Orthorhombic Ni3In3Sb2 from first principles

This crystal was built from Ag3In3Sb2 (Pmm2; itself made from Ag3Sn by substitution) by replacing Ag by Ni.

Method
We optimised the atoms and lattice with plane-wave PBE in VASP, keeping the symmetry. For comparison we relaxed it with the machine-learned potential MACE-MPA-0.

Computing times, on virtual CPUs of a shared server
Method | k-points | One run
PBE (VASP) | 8×4×7 | 3.5 min on 2 CPUs
TPSS (VASP) | 8×4×7 | 3.9 min on 8 CPUs
MACE-MPA-0 | n/a | under 1 s on 1 CPU
One run is the wall time to compute the 8-atom cell from scratch, at fixed geometry with those k-points, plus any analysis of its bands, orbitals and charges, which differs between methods.

A machine-learned potential finds that this structure, once disturbed, distorts and gains at least 160 meV per atom. The density of states is a broadened average over interpolated bands, and can be 20% or more from the value at the Fermi level itself. The properties listed below are for a state with no moment on Ni.

Structure
Orthorhombic, Pmm2 (No. 25), with a = 4.636 Å, b = 8.127 Å, c = 4.503 Å
Ni 1b (0, 1/2, 0.267), 2h (1/2, 0.345, 0.042)
In 1c (1/2, 0, 0.015), 2g (0, 0.276, 0.831)
Sb 1a (0, 0, 0.434), 1d (1/2, 1/2, 0.537)

Stability
At 0 K, MACE-MPA-0 finds almost no stiffness against one strain. In PBE it is unstable against its elements.

Properties
Formation energy (eV/atom): PBE gives 0.061, MACE-MPA-0 gives 0.032
Volume per atom (Å³): PBE gives 21.21, MACE-MPA-0 gives 21.12
Density of states at E_F (states/eV per atom): PBE gives 0.63

It has no band gap in PBE. Local-orbital PBE in the program SIESTA disagrees on the formation energy, giving 0.186 eV/atom.